Relaxed structures: In2GaP2As

Biaxial strain was applied to In2GaP2As in the (001) plane. Positive strain is tensile. Indices refer to the conventional cell of the ordered crystal (Imm2). On the tetragonal axes of the simpler crystal in which P and As aren't told apart, (001) is of the type {001}. The atoms and the rest of the lattice relaxed, so that the only stress is the imposed one.

In2GaP2As (Imm2), -0.75% biaxial strain in the (001) plane, relaxed in PBE (VASP):
{"group": "Imm2", "cell": {"a": 4.117, "b": 4.134, "c": 17.841}, "sites": [["As", "2a", 0, 0, 0.9253], ["Ga", "2b", 0, 0.5, 0.0038], ["In", "2b", 0, 0.5, 0.3332], ["In", "2b", 0, 0.5, 0.6626], ["P", "2a", 0, 0, 0.2482], ["P", "2a", 0, 0, 0.5769]]}

In2GaP2As (Imm2), +0.75% biaxial strain in the (001) plane, relaxed in PBE (VASP):
{"group": "Imm2", "cell": {"a": 4.179, "b": 4.196, "c": 17.582}, "sites": [["As", "2a", 0, 0, 0.9253], ["Ga", "2b", 0, 0.5, 0.0038], ["In", "2b", 0, 0.5, 0.3331], ["In", "2b", 0, 0.5, 0.6626], ["P", "2a", 0, 0, 0.2481], ["P", "2a", 0, 0, 0.577]]}

In2GaP2As (Imm2), +1.5% biaxial strain in the (001) plane, relaxed in PBE (VASP):
{"group": "Imm2", "cell": {"a": 4.21, "b": 4.227, "c": 17.451}, "sites": [["As", "2a", 0, 0, 0.9253], ["Ga", "2b", 0, 0.5, 0.0038], ["In", "2b", 0, 0.5, 0.3331], ["In", "2b", 0, 0.5, 0.6626], ["P", "2a", 0, 0, 0.2481], ["P", "2a", 0, 0, 0.5771]]}

In2GaP2As (Imm2), +1.5% biaxial strain in the (001) plane, other dimensions held, relaxed in PBE (VASP):
{"group": "Imm2", "cell": {"a": 4.21, "b": 4.227, "c": 17.712}, "sites": [["As", "2a", 0, 0, 0.9252], ["Ga", "2b", 0, 0.5, 0.0038], ["In", "2b", 0, 0.5, 0.3331], ["In", "2b", 0, 0.5, 0.6627], ["P", "2a", 0, 0, 0.2481], ["P", "2a", 0, 0, 0.5772]]}
